Relaxed structures: VCo6Ge

One point defect at a time was put into VCo6Ge: V vacancy; Co-on-V antisite. The perfect cell has 32 atoms. Its lattice was held, and the atoms relaxed.

VCo6Ge (P4/mmm), spin-polarized, relaxed in r2SCAN (doubtful):
{"group": "P4/mmm", "cell": {"a": 3.543, "c": 7.258}, "sites": [["Co", "1b", 0, 0, 0.5], ["Co", "1c", 0.5, 0.5, 0], ["Co", "4i", 0, 0.5, 0.2453], ["Ge", "1d", 0.5, 0.5, 0.5], ["V", "1a", 0, 0, 0]]}

A neutral V vacancy in VCo6Ge (P4/mmm), 32-atom cell, spin-polarized, relaxed in r2SCAN (doubtful):
{"group": "I4/mmm", "cell": {"a": 7.087, "c": 14.515}, "sites": [["Co", "4d", 0, 0.5, 0.25], ["Co", "4e", 0, 0, 0.2497], ["Co", "8h", 0.2434, 0.2434, 0], ["Co", "16n", 0, 0.2449, 0.1214], ["Co", "16n", 0, 0.2503, 0.3772], ["Ge", "8f", 0.25, 0.25, 0.25], ["V", "2b", 0, 0, 0.5], ["V", "4c", 0, 0.5, 0]]}

A neutral V vacancy in VCo6Ge (P4/mmm), 32-atom cell, spin-polarized, relaxed in PBEsol (doubtful):
{"group": "I4/mmm", "cell": {"a": 7.104, "c": 13.606}, "sites": [["Co", "4d", 0, 0.5, 0.25], ["Co", "4e", 0, 0, 0.2489], ["Co", "8h", 0.2494, 0.2494, 0.5], ["Co", "16n", 0, 0.2419, 0.1186], ["Co", "16n", 0, 0.2517, 0.3757], ["Ge", "8f", 0.25, 0.25, 0.25], ["V", "2b", 0, 0, 0.5], ["V", "4c", 0, 0.5, 0]]}

A neutral Co-on-V antisite in VCo6Ge (P4/mmm), 32-atom cell, spin-polarized, relaxed in r2SCAN (doubtful):
{"group": "I4/mmm", "cell": {"a": 7.087, "c": 14.515}, "sites": [["Co", "2a", 0, 0, 0], ["Co", "4d", 0, 0.5, 0.25], ["Co", "4e", 0, 0, 0.2512], ["Co", "8h", 0.2477, 0.2477, 0], ["Co", "16n", 0, 0.2476, 0.1222], ["Co", "16n", 0, 0.2504, 0.3776], ["Ge", "8f", 0.25, 0.25, 0.25], ["V", "2b", 0, 0, 0.5], ["V", "4c", 0, 0.5, 0]]}

A neutral Co-on-V antisite in VCo6Ge (P4/mmm), 32-atom cell, spin-polarized, relaxed in PBEsol (doubtful):
{"group": "I4/mmm", "cell": {"a": 7.104, "c": 13.606}, "sites": [["Co", "2a", 0, 0, 0], ["Co", "4d", 0, 0.5, 0.25], ["Co", "4e", 0, 0, 0.2518], ["Co", "8h", 0.2474, 0.2474, 0], ["Co", "16n", 0, 0.2479, 0.123], ["Co", "16n", 0, 0.251, 0.3771], ["Ge", "8f", 0.25, 0.25, 0.25], ["V", "2b", 0, 0, 0.5], ["V", "4c", 0, 0.5, 0]]}
